Crystal record: Cd3Zn2Te3Se2 (Cm)

This crystal was built from Cd3Zn2Se5 (Cm; itself made from CdSe by substitution) by replacing 60% of the Se by Te in an ordered pattern.

How was it computed?
HSE06: hybrid DFT (our DFT code), gave the structure
r2SCAN: meta-GGA DFT (our DFT code), relaxed for itself

Computing times, on virtual CPUs of a shared AMD EPYC server
Method | k-points | One run
HSE06 (our DFT code) | 3×3×3 | 2.3 min on 2 CPUs
r2SCAN (our DFT code) | 6×6×6 | 3.5 min on 2 CPUs
r2SCAN+D3(BJ)-ATM (our DFT code) | 6×6×6 | 3.6 min on 1 CPU
HISS (our DFT code) | 4×4×4 | 2 min on 4 CPUs
One run is the wall time to compute the 10-atom cell from scratch, at fixed geometry with those k-points, plus any analysis of its bands, orbitals and charges, which differs between methods. Semilocal runs correct the energies, forces and stresses of HSE06 (our DFT code) and HISS (our DFT code) for a coarse k-mesh, and a single run's time leaves them out.

Spin-orbit coupling is left out of the properties listed below, though the crystal holds Te. The HSE06 k-mesh is coarse, which can put its gap about 0.1 eV off.

Where are the atoms?
data_Cd3Zn2Te3Se2
_symmetry_space_group_name_H-M 'Cm'
_symmetry_Int_Tables_number 8
_cell_length_a 14.452
_cell_length_b 4.395
_cell_length_c 10.82
_cell_angle_alpha 90
_cell_angle_beta 119.1
_cell_angle_gamma 90
loop_
_atom_site_label
_atom_site_fract_x
_atom_site_fract_y
_atom_site_fract_z
Zn1 0.4029 0 0.6151
Zn2 0.1842 0 0.781
Te1 0.5952 0 0.1505
Te2 0.4081 0 0.3727
Se1 0.2171 0 0.573
Se2 0.9955 0 0.7317
Te3 0.7812 0 0.925
Cd1 0.9928 0 0.9762
Cd2 0.8038 0 0.1989
Cd3 0.6192 0 0.426

What does the calculation predict?
Property | Method and value
Band gap (eV) | HSE06 gives 1.52, r2SCAN gives 1.11
Formation energy (eV/atom) | HSE06 gives −0.664, r2SCAN gives −0.632
Volume per atom (Å³) | HSE06 gives 30.02, r2SCAN gives 29.76
Bulk modulus (GPa) | HSE06 gives 46, r2SCAN gives 48

In HSE06 the gap is direct. All-electron LDA (VWN) in the program FLEUR disagrees on the band gap, giving 0.34 eV. GAM typically makes a semiconductor's gap 0.7 eV too narrow. GAM in the program VASP disagrees on the band gap, giving 0.47 eV.

What is known of its stability?
At 0 K, PBEsol in our DFT code finds no imaginary vibration at the zone centre. Its HSE06 energy of mixing from Cd3Zn2Se5 and Cd3Zn2Te5 in the Cm structure is +15 meV/atom.